Relaxed structures: CoCu3

In CoCu3, every Co atom was replaced by Ni or Pt. Each began in the structure of CoCu3, and the atoms and the lattice relaxed within its symmetry.

CoCu3 (R-3m), spin-polarized, relaxed in PBEsol (VASP):
{"group": "R-3m", "cell": {"a": 2.489, "c": 24.796}, "sites": [["Co", "3a", 0, 0, 0], ["Cu", "3b", 0, 0, 0.5], ["Cu", "6c", 0, 0, 0.2506]]}

CoCu3 (R-3m), spin-polarized, relaxed in LDA (SIESTA):
{"group": "R-3m", "cell": {"a": 2.453, "c": 24.378}, "sites": [["Co", "3a", 0, 0, 0], ["Cu", "3b", 0, 0, 0.5], ["Cu", "6c", 0, 0, 0.2504]]}

NiCu3 (R-3m), spin-polarized, relaxed in PBEsol (VASP):
{"group": "R-3m", "cell": {"a": 2.498, "c": 24.537}, "sites": [["Cu", "3b", 0, 0, 0.5], ["Cu", "6c", 0, 0, 0.2511], ["Ni", "3a", 0, 0, 0]]}

PtCu3 (R-3m), relaxed in LDA (SIESTA):
{"group": "R-3m", "cell": {"a": 2.608, "c": 24.655}, "sites": [["Cu", "3b", 0, 0, 0.5], ["Cu", "6c", 0, 0, 0.2457], ["Pt", "3a", 0, 0, 0]]}

PtCu3 (R-3m), held on the lattice of CoCu3, relaxed in PBEsol (VASP):
{"group": "R-3m", "cell": {"a": 2.489, "c": 24.796}, "sites": [["Cu", "3b", 0, 0, 0.5], ["Cu", "6c", 0, 0, 0.2457], ["Pt", "3a", 0, 0, 0]]}
